Crystal record: Ag2HgSiOTe3 (Cm)

This crystal was modelled from Cu2HgSiSTe3 (Cm) by replacing Cu by Ag, then replacing S by O.

Method
We optimised the atoms and lattice with plane-wave HSE06 in VASP, keeping the symmetry. We then ran MVS (VASP) on the result. For comparison we relaxed it with r2SCAN (VASP) and the machine-learned potential MACE-MPA-0+D3(BJ).

Computing times, on virtual CPUs of a shared Intel Xeon server
Method | k-points | One run
HSE06 (VASP) | 3×3×2 | 7.1 min on 4 CPUs
r2SCAN (VASP) | 5×5×4 | 6.7 min on 1 CPU
MVS (VASP) | 5×5×4 | 5.9 min on 1 CPU
mBJ (VASP) | 5×5×4 | 5.1 min on 1 CPU
MACE-MPA-0+D3(BJ) | n/a | under 1 s on 1 CPU
One run is the wall time to compute the 8-atom cell from scratch, at fixed geometry with those k-points, plus any analysis of its bands, orbitals and charges, which differs between methods. Semilocal runs correct the energies, forces and stresses of HSE06 (VASP) for a coarse k-mesh, and a single run's time leaves them out.

Spin-orbit coupling is left out of the properties listed below, though the crystal holds Hg and Te. MVS is the meta-GGA “made very simple”, a forerunner of SCAN. The HSE06 k-mesh is coarse, which can put its gap about 0.05 eV off.

Structure
The crystal is monoclinic, Cm (No. 8), with a = 9.394 Å, b = 8.570 Å, c = 7.159 Å, β = 126.9°. Its sites are Si 2a (0.004, 0, 0.578); O 2a (0.961, 0, 0.761); Ag 4b (0.021, 0.216, 0.005); Te 2a (0.341, 0, 0.798), 4b (0.388, 0.283, 0.273); Hg 2a (0.400, 0, 0.463). Si has 1 O at 1.58 and 3 Te at 2.56 Å; Ag has 1 O at 2.37 and 3 Te at 2.82 to 2.85 Å; Hg has 3 Te at 2.75 to 2.76 Å.

Stability
At 0 K, MACE-MPA-0+D3(BJ) finds a vibration that is very soft or unstable.

Properties
Property | HSE06 | r2SCAN | MACE-MPA-0+D3(BJ) | MVS
Band gap (eV) | 1.07 | 0.54 | n/a | 1.32
Formation energy (eV/atom) | −0.437 | −0.392 | −0.314 | n/a
Volume per atom (Å³) | 28.80 | 28.33 | 26.10 | n/a
Harmonic-mean electron mass (m_e) | 0.159 | 0.146 | n/a | 0.209
Harmonic-mean hole mass (m_e) | 0.42 | 0.39 | n/a | 0.51

In HSE06 the gap is indirect.